Relaxed structures: AuGaNI

In AuGaNI, every Ga atom was replaced by Al or Sc. Each began in the structure of AuGaNI, and the atoms and the lattice relaxed within its symmetry.

AuGaNI (R3m), unstable to distortion according to a learned potential, relaxed in r2SCAN+D3(BJ) (VASP):
{"group": "R3m", "cell": {"a": 3.159, "c": 29.35}, "sites": [["Au", "3a", 0, 0, 0.4783], ["Ga", "3a", 0, 0, 0.0498], ["I", "3a", 0, 0, 0.2593], ["N", "3a", 0, 0, 0.7126]]}

AuGaNI (R3m), unstable to distortion according to a learned potential, relaxed in rev-vdW-DF2 (VASP):
{"group": "R3m", "cell": {"a": 3.176, "c": 29.087}, "sites": [["Au", "3a", 0, 0, 0.5217], ["Ga", "3a", 0, 0, 0.949], ["I", "3a", 0, 0, 0.7414], ["N", "3a", 0, 0, 0.2879]]}

AuGaNI (R3m), unstable to distortion according to a learned potential, relaxed in r2SCAN+rVV10 (VASP):
{"group": "R3m", "cell": {"a": 3.163, "c": 29.231}, "sites": [["Au", "3a", 0, 0, 0.5216], ["Ga", "3a", 0, 0, 0.9503], ["I", "3a", 0, 0, 0.7406], ["N", "3a", 0, 0, 0.2875]]}

AuGaNI (R3m), unstable to distortion according to a learned potential, relaxed in LDA (SIESTA) (doubtful: it relaxed to a cell whose proportions differ from the given one's by over 8%):
{"group": "R3m", "cell": {"a": 3.159, "c": 26.611}, "sites": [["Au", "3a", 0, 0, 0.4792], ["Ga", "3a", 0, 0, 0.0543], ["I", "3a", 0, 0, 0.2553], ["N", "3a", 0, 0, 0.7111]]}

AuAlNI (R3m), unstable to distortion according to a learned potential, relaxed in rev-vdW-DF2 (VASP):
{"group": "R3m", "cell": {"a": 3.125, "c": 29.099}, "sites": [["Al", "3a", 0, 0, 0.0513], ["Au", "3a", 0, 0, 0.4764], ["I", "3a", 0, 0, 0.2589], ["N", "3a", 0, 0, 0.7134]]}

AuAlNI (R3m), unstable to distortion according to a learned potential, relaxed in LDA (SIESTA) (doubtful: it relaxed to a cell whose proportions differ from the given one's by over 8%):
{"group": "R3m", "cell": {"a": 3.111, "c": 26.723}, "sites": [["Al", "3a", 0, 0, 0.0533], ["Au", "3a", 0, 0, 0.4774], ["I", "3a", 0, 0, 0.2565], ["N", "3a", 0, 0, 0.7128]]}

AuScNI (R3m), unstable to distortion according to a learned potential, relaxed in rev-vdW-DF2 (VASP):
{"group": "R3m", "cell": {"a": 3.625, "c": 20.001}, "sites": [["Au", "3a", 0, 0, 0.4727], ["I", "3a", 0, 0, 0.2578], ["N", "3a", 0, 0, 0.7326], ["Sc", "3a", 0, 0, 0.0369]]}

AuScNI (R3m), unstable to distortion according to a learned potential, relaxed in r2SCAN+rVV10 (VASP):
{"group": "R3m", "cell": {"a": 3.629, "c": 20.017}, "sites": [["Au", "3a", 0, 0, 0.5285], ["I", "3a", 0, 0, 0.7418], ["N", "3a", 0, 0, 0.2664], ["Sc", "3a", 0, 0, 0.9633]]}

AuScNI (R3m), unstable to distortion according to a learned potential, relaxed in LDA (SIESTA):
{"group": "R3m", "cell": {"a": 3.566, "c": 19.621}, "sites": [["Au", "3a", 0, 0, 0.4712], ["I", "3a", 0, 0, 0.2578], ["N", "3a", 0, 0, 0.7346], ["Sc", "3a", 0, 0, 0.0364]]}

AuScNI (R3m), held on the lattice of AuGaNI, relaxed in r2SCAN+D3(BJ) (VASP):
{"group": "R3m", "cell": {"a": 3.159, "c": 29.355}, "sites": [["Au", "3a", 0, 0, 0.4787], ["I", "3a", 0, 0, 0.2582], ["N", "3a", 0, 0, 0.7029], ["Sc", "3a", 0, 0, 0.0603]]}

AuScNI (R3m), held on the lattice of AuGaNI, relaxed in rev-vdW-DF2 (VASP):
{"group": "R3m", "cell": {"a": 3.176, "c": 29.072}, "sites": [["Au", "3a", 0, 0, 0.5209], ["I", "3a", 0, 0, 0.7418], ["N", "3a", 0, 0, 0.2975], ["Sc", "3a", 0, 0, 0.9398]]}

AuScNI (R3m), held on the lattice of AuGaNI, relaxed in LDA (SIESTA) (doubtful: it relaxed to a cell whose proportions differ from the given one's by over 8%):
{"group": "R3m", "cell": {"a": 3.159, "c": 26.604}, "sites": [["Au", "3a", 0, 0, 0.4846], ["I", "3a", 0, 0, 0.2576], ["N", "3a", 0, 0, 0.699], ["Sc", "3a", 0, 0, 0.0588]]}
